Relaxed structures: BaCu2GaS4

One point defect at a time was put into BaCu2GaS4: Ga-on-S antisite; C interstitial. The perfect cell has 32 atoms. Its lattice was held, and the atoms relaxed.

BaCu2GaS4 (I-42m), relaxed in PBEsol:
{"group": "I-42m", "cell": {"a": 6.333, "c": 8.115}, "sites": [["Ba", "2a", 0, 0, 0], ["Cu", "4d", 0, 0.5, 0.25], ["Ga", "2b", 0, 0, 0.5], ["S", "8i", 0.2005, 0.2005, 0.6734]]}

A neutral Ga-on-S antisite in BaCu2GaS4 (I-42m), 32-atom cell, relaxed in r2SCAN:
32
Lattice="6.4054 -6.4054 0 -6.4054 -6.4054 0 0 -6.4054 -8.2268" pbc="T T T"
Ba 0.071 -12.74 -8.161
Ga -3.287 -9.693 -8.225
S 4.527 -10.89 -6.889
S 1.921 -8.283 -6.889
S 1.831 -14.964 -6.709
S -2.153 -10.98 -6.709
Cu -0.132 -15.97 -6.421
Cu -3.159 -12.943 -6.421
Cu 3.292 -12.666 -5.923
Cu 0.145 -9.519 -5.923
Ga -5.02 -11.425 -5.816
S -1.29 -14.101 -5.531
S 1.282 -11.529 -5.479
S -1.176 -7.582 -5.531
Ga -0.021 -12.832 -4.147
Ba 3.218 -9.593 -4.108
Ba -3.048 -9.453 -3.968
Ga -0.021 -6.426 -3.956
S -1.314 -11.577 -2.778
S -5.172 -7.719 -2.778
S 1.309 -7.675 -2.69
S -1.269 -5.096 -2.69
Cu 3.199 -6.395 -2.084
Cu 0.011 -3.207 -2.084
Cu 0.001 -9.642 -2.025
Cu -3.237 -6.404 -2.025
S 1.868 -10.943 -1.39
S 4.387 -8.423 -1.359
S 1.968 -4.437 -1.38
S -1.859 -8.264 -1.327
Ba 6.288 -6.522 -0.193
Ga -3.16 -9.565 -0.022

A neutral Ga-on-S antisite in BaCu2GaS4 (I-42m), 32-atom cell, relaxed in PBEsol:
32
Lattice="6.3334 -6.3334 0 -6.3334 -6.3334 0 0 -6.3334 -8.1148" pbc="T T T"
Ga -3.132 -15.799 -8.104
Ba 0.066 -12.601 -8.072
Ga -3.205 -9.538 -8.101
S 4.48 -10.796 -6.745
S 1.871 -8.186 -6.745
S 1.854 -14.711 -6.594
S -2.044 -10.812 -6.594
Cu -0.119 -15.753 -6.334
Cu -3.086 -12.785 -6.334
Cu 3.178 -12.668 -5.928
Cu -0.002 -9.489 -5.928
Ga -4.969 -11.303 -5.756
S -1.286 -13.953 -5.455
S 1.272 -11.394 -5.461
S -1.172 -7.505 -5.489
Ga -0.007 -12.674 -4.093
Ba 3.156 -9.51 -4.068
Ba -3.016 -9.349 -3.906
Ga -0.016 -6.349 -3.9
S -1.285 -11.416 -2.715
S -5.083 -7.619 -2.715
S 1.3 -7.613 -2.622
S -1.279 -5.033 -2.622
Cu 3.168 -6.315 -2.052
Cu 0.018 -3.165 -2.052
Cu 0.007 -9.531 -1.979
Cu -3.197 -6.326 -1.979
S 4.361 -8.306 -1.418
S 1.938 -4.395 -1.385
S 1.847 -10.819 -1.321
S -1.835 -8.169 -1.304
Ba 6.216 -6.451 -0.181

A neutral C interstitial in BaCu2GaS4 (I-42m), 32-atom cell, relaxed in r2SCAN:
33
Lattice="6.4054 -6.4054 0 -6.4054 -6.4054 0 0 -6.4054 -8.2268" pbc="T T T"
Ba 0.044 -6.507 -8.167
Ba 0.135 -12.558 -8.108
Ga 3.258 -9.622 -8.084
Ga -3.203 -9.529 -8.056
S 4.606 -10.818 -6.767
S 2.001 -8.296 -6.768
S 1.902 -14.674 -6.712
S -1.864 -10.776 -6.72
Cu 0.06 -15.974 -6.161
Cu -3.119 -12.75 -6.17
Cu 3.228 -12.73 -6.103
Cu 0.049 -9.525 -6.122
S -1.233 -14.053 -5.587
S -5.044 -11.527 -5.506
S -1.315 -7.591 -5.506
S 1.378 -11.454 -5.439
Ga 0.086 -12.839 -4.193
Ga -0.162 -6.151 -4.218
Ba -3.176 -9.579 -4.075
Ba 3.129 -9.4 -4.003
S -1.26 -11.614 -2.867
S -1.243 -4.868 -2.751
S -5.11 -7.658 -2.738
S 0.713 -7.705 -2.674
Cu -0.215 -2.895 -2.274
Cu -3.179 -6.239 -2.082
Cu 0.104 -10.285 -1.786
C -0.49 -8.546 -1.771
Cu 3.468 -6.158 -1.586
S 4.299 -8.194 -1.291
S -2.021 -7.963 -1.288
S 2.106 -4.413 -1.347
S 2.071 -10.973 -1.162

A neutral C interstitial in BaCu2GaS4 (I-42m), 32-atom cell, relaxed in PBEsol:
33
Lattice="6.3334 -6.3334 0 -6.3334 -6.3334 0 0 -6.3334 -8.1148" pbc="T T T"
Ba 0.045 -6.433 -8.063
Ba 0.132 -12.418 -7.994
Ga 3.22 -9.502 -7.984
Ga -3.165 -9.42 -7.934
S 4.547 -10.726 -6.665
S 1.88 -14.479 -6.587
S -1.837 -10.67 -6.59
S 1.976 -8.184 -6.642
Cu 0.06 -15.805 -6.073
Cu -3.086 -12.607 -6.114
Cu 3.196 -12.579 -6.051
Cu 0.055 -9.412 -6.009
S -1.228 -13.921 -5.557
S -4.971 -11.36 -5.48
S -1.284 -7.525 -5.451
S 1.357 -11.299 -5.373
Ga -0.13 -6.078 -4.169
Ga 0.065 -12.7 -4.144
Ba -3.13 -9.448 -4.018
Ba 3.122 -9.31 -3.943
S -1.312 -11.511 -2.814
S -5.039 -7.561 -2.682
S -1.235 -4.838 -2.679
S 0.767 -7.605 -2.622
Cu -0.123 -2.93 -2.169
Cu -3.167 -6.168 -2.088
Cu 0.068 -10.186 -1.781
C -0.47 -8.432 -1.757
Cu 3.354 -6.106 -1.549
S 2.019 -4.326 -1.369
S 4.274 -8.109 -1.287
S -1.994 -7.846 -1.264
S 2.032 -10.843 -1.165
